Relaxed structures: SiS2

In SiS2, one Si atom in 12 was replaced by Cr or Zn. All runs used one cell of 36 atoms, in which the atoms and the lattice relaxed.

Cr substituting for Si in SiS2 (P21/c), 1 in 12, spin-polarized, relaxed in r2SCAN+D3(BJ):
36
Lattice="7.6526 0.0165 -5.7644 1.4236 -7.7447 -5.698 -4.7629 7.7426 -5.6396" pbc="T T T"
Si 4.195 2.829 -13.546
Si 2.269 -1.025 -12.072
S 1.477 0.86 -11.457
S 4.454 2.819 -11.426
S 1.262 -2.754 -11.348
S -1.956 -0.897 -11.275
S 4.265 -0.815 -11.347
S 1.265 4.963 -11.332
Si 3.47 1.068 -10.726
Cr -2.727 1.068 -10.65
Si 1.553 -2.8 -9.233
Si 1.549 4.932 -9.218
S 6.971 -4.689 -8.654
S 3.757 -6.642 -8.63
S 0.775 -4.691 -8.62
S 3.561 -3.001 -8.55
S 6.801 -1.076 -8.551
S 3.742 1.094 -8.608
S 0.752 3.047 -8.604
S 0.547 -1.082 -8.483
S -2.476 1.06 -8.481
S 3.544 4.719 -8.49
S 0.565 6.674 -8.491
S -2.635 4.678 -8.426
Si 2.781 -4.89 -7.922
Si 2.749 2.831 -7.886
Si 0.834 -1.053 -6.365
Si 7.049 -1.057 -6.426
S 3.073 -4.932 -5.817
S 0.043 0.835 -5.755
S 6.232 0.822 -5.841
S 3.034 2.784 -5.771
S -0.149 -2.792 -5.63
S 2.833 -0.843 -5.65
Si 2.045 1.047 -5.046
Si 0.135 -2.832 -3.511

Cr substituting for Si in SiS2 (P21/c), 1 in 12, spin-polarized, relaxed in rVV10:
36
Lattice="7.638 0.0173 -5.8329 1.4297 -7.8052 -5.753 -4.7316 7.8009 -5.678" pbc="T T T"
Si 4.225 2.848 -13.667
Si 2.272 -1.034 -12.196
S 1.483 0.873 -11.557
S 1.255 -2.787 -11.47
S 4.295 -0.829 -11.462
S 4.494 2.852 -11.522
S 1.256 4.991 -11.452
S -1.903 -0.916 -11.376
Si 3.502 1.076 -10.816
Cr -2.671 1.064 -10.731
Si 1.549 -2.821 -9.329
Si 1.548 4.97 -9.314
S 3.787 -6.706 -8.697
S 0.77 -4.733 -8.692
S 6.943 -4.727 -8.742
S 6.769 -1.069 -8.661
S 3.781 1.09 -8.674
S 0.753 3.063 -8.677
S 3.582 -3.018 -8.635
S 0.533 -1.077 -8.579
S 3.568 4.762 -8.575
S 0.554 6.737 -8.585
S -2.422 1.054 -8.549
S -2.587 4.716 -8.502
Si 2.802 -4.929 -7.984
Si 2.776 2.851 -7.949
Si 7.023 -1.063 -6.511
Si 0.826 -1.06 -6.436
S 3.098 -4.973 -5.853
S 6.213 0.839 -5.898
S 0.037 0.851 -5.804
S 3.067 2.816 -5.809
S -0.166 -2.825 -5.7
S 2.849 -0.856 -5.709
Si 2.064 1.056 -5.081
Si 0.125 -2.853 -3.556

Zn substituting for Si in SiS2 (P21/c), 1 in 12, spin-polarized, relaxed in r2SCAN+D3(BJ):
36
Lattice="7.5859 -0.0061 -5.7247 1.3595 -7.7483 -5.7555 -4.7782 7.668 -5.65" pbc="T T T"
Si 4.125 2.717 -13.496
Si 2.172 -1.043 -12.109
S 1.366 0.821 -11.463
S 1.173 -2.781 -11.39
S 4.167 -0.824 -11.371
S 4.307 2.82 -11.369
S 1.178 4.861 -11.313
Si 3.353 1.049 -10.708
Zn -2.877 0.99 -10.567
Si 1.47 -2.838 -9.269
Si 1.497 4.893 -9.206
S 3.646 -6.699 -8.666
S 0.69 -4.729 -8.671
S 6.913 -4.772 -8.629
S 3.478 -3.047 -8.591
S 6.663 -1.196 -8.596
S 3.632 1.031 -8.594
S 0.682 3.027 -8.554
S 0.49 -1.107 -8.51
S -2.657 4.564 -8.525
S 3.489 4.672 -8.47
S 0.56 6.672 -8.483
S -2.421 1.014 -8.375
Si 2.691 -4.936 -7.933
Si 2.684 2.788 -7.857
Si 6.961 -1.102 -6.471
Si 0.791 -1.092 -6.392
S 3.017 -4.922 -5.854
S 6.109 0.749 -5.931
S 0.001 0.789 -5.754
S -3.403 6.739 -5.779
S -0.168 -2.862 -5.695
S 2.784 -0.886 -5.653
S 2.988 2.739 -5.744
Si 1.994 0.998 -5.024
Si 0.107 -2.901 -3.575

Zn substituting for Si in SiS2 (P21/c), 1 in 12, spin-polarized, relaxed in rVV10:
36
Lattice="7.5773 0.0162 -5.7909 1.3636 -7.7993 -5.7843 -4.7322 7.7388 -5.6915" pbc="T T T"
Si 4.179 2.751 -13.609
Si 2.174 -1.028 -12.224
S 1.374 0.859 -11.551
S 1.156 -2.785 -11.5
S 4.194 -0.823 -11.468
S 4.35 2.872 -11.454
S 1.179 4.904 -11.442
Si 3.389 1.077 -10.785
Zn -2.729 1.011 -10.671
Si 1.469 -2.824 -9.356
Si 1.505 4.944 -9.314
S 3.68 -6.716 -8.677
S 6.9 -4.799 -8.724
S 0.695 -4.732 -8.717
S 3.506 -3.018 -8.686
S 6.639 -1.171 -8.699
S 0.481 -1.068 -8.589
S 3.678 1.047 -8.648
S 0.689 3.059 -8.625
S -2.596 4.615 -8.571
S 3.519 4.731 -8.552
S 0.558 6.752 -8.593
S -2.354 1.002 -8.414
Si 2.722 -4.912 -7.961
Si 2.716 2.827 -7.909
Si 6.943 -1.097 -6.545
Si 0.79 -1.074 -6.446
S 6.107 0.773 -5.975
S 3.042 -4.867 -5.859
S -0.171 -2.879 -5.757
S 0 0.825 -5.776
S 3.023 2.793 -5.77
S -3.339 6.721 -5.822
S 2.807 -0.875 -5.686
Si 2.019 1.029 -5.033
Si 0.099 -2.922 -3.61
